Relaxed structures: IrCoNiSi6

Films of IrCoNiSi6 with (100) faces were cut to different thicknesses. Each has the bulk's composition, and bare surfaces. The in-plane lattice was held at the bulk's, and all atoms relaxed.

The (100) surface of IrCoNiSi6 (I4mm), 3.8 Å film, relaxed in PBEsol (VASP):
18
Lattice="16.6472 0 0 0 3.8259 0 0 0 14.9131" pbc="T T F"
Si 3.655 0 6.025
Si 7.408 0 6.007
Co 2.416 1.913 6.132
Ni 8.706 1.913 6.128
Si 1.113 0 6.605
Si 9.996 0 6.65
Si 12.41 0 7.215
Si 15.333 0 7.17
Ir 5.552 0 7.462
Ir 13.875 1.913 7.451
Si 4.087 1.913 7.698
Si 7.009 1.913 7.744
Si 1.673 1.913 8.263
Si 9.436 1.913 8.308
Ni 0.383 0 8.785
Co 10.739 0 8.781
Si 11.979 1.913 8.888
Si 15.732 1.913 8.906

The (100) surface of IrCoNiSi6 (I4mm), 5.7 Å film, relaxed in PBEsol (VASP):
27
Lattice="16.6472 0 0 0 3.8259 0 0 0 16.8262" pbc="T T F"
Si 15.401 0 6.442
Si 12.409 0 6.534
Ir 13.886 1.913 6.458
Si 1.305 0 6.551
Si 3.824 0 6.61
Si 7.23 0 6.577
Si 9.777 0 6.564
Co 2.639 1.913 6.594
Ni 8.462 1.913 6.602
Ir 5.532 0 8.413
Co 11.161 0 8.413
Ni 16.569 0 8.413
Si 1.298 1.913 8.413
Si 3.971 1.913 8.413
Si 7.072 1.913 8.413
Si 9.854 1.913 8.413
Si 12.475 1.913 8.413
Si 15.262 1.913 8.413
Si 3.824 0 10.217
Si 7.23 0 10.249
Co 2.639 1.913 10.232
Ni 8.462 1.913 10.224
Si 1.305 0 10.275
Si 9.777 0 10.262
Si 12.409 0 10.292
Si 15.401 0 10.385
Ir 13.886 1.913 10.368

The (100) surface of IrCoNiSi6 (I4mm), 7.7 Å film, relaxed in PBEsol (VASP):
36
Lattice="16.6472 0 0 0 3.8259 0 0 0 18.7392" pbc="T T F"
Si 3.673 0 6.407
Si 7.384 0 6.351
Co 2.466 1.913 6.493
Ni 8.643 1.913 6.455
Si 1.126 0 6.616
Si 9.993 0 6.591
Si 15.361 0 6.642
Si 12.404 0 6.702
Ir 13.885 1.913 6.739
Ir 5.557 0 7.976
Si 7.059 1.913 8.121
Si 3.996 1.913 8.16
Si 1.289 1.913 8.408
Si 9.869 1.913 8.405
Co 11.145 0 8.65
Ni 16.579 0 8.686
Si 12.45 1.913 8.66
Si 15.27 1.913 8.654
Si 4.126 0 10.079
Si 6.946 0 10.085
Co 2.822 1.913 10.089
Ni 8.256 1.913 10.053
Si 1.545 0 10.334
Si 9.612 0 10.331
Si 12.32 0 10.579
Si 15.383 0 10.618
Ir 13.881 1.913 10.764
Ir 5.562 0 12
Si 4.081 1.913 12.037
Si 1.669 1.913 12.148
Si 7.037 1.913 12.097
Si 9.45 1.913 12.123
Co 10.789 0 12.246
Ni 0.319 0 12.284
Si 11.997 1.913 12.332
Si 15.707 1.913 12.388
